Relaxed structures: HfTaN2

In HfTaN2, every Ta atom was replaced by V or Nb. Each began in the structure of HfTaN2, and the atoms and the lattice relaxed within its symmetry.

HfVN2 (P-6m2), held on the lattice of HfTaN2, relaxed in PBE (GPAW):
{"group": "P-6m2", "cell": {"a": 3.047, "c": 5.582}, "sites": [["Hf", "1e", "2/3", "1/3", 0], ["N", "2g", 0, 0, 0.2665], ["V", "1d", "1/3", "2/3", 0.5]]}
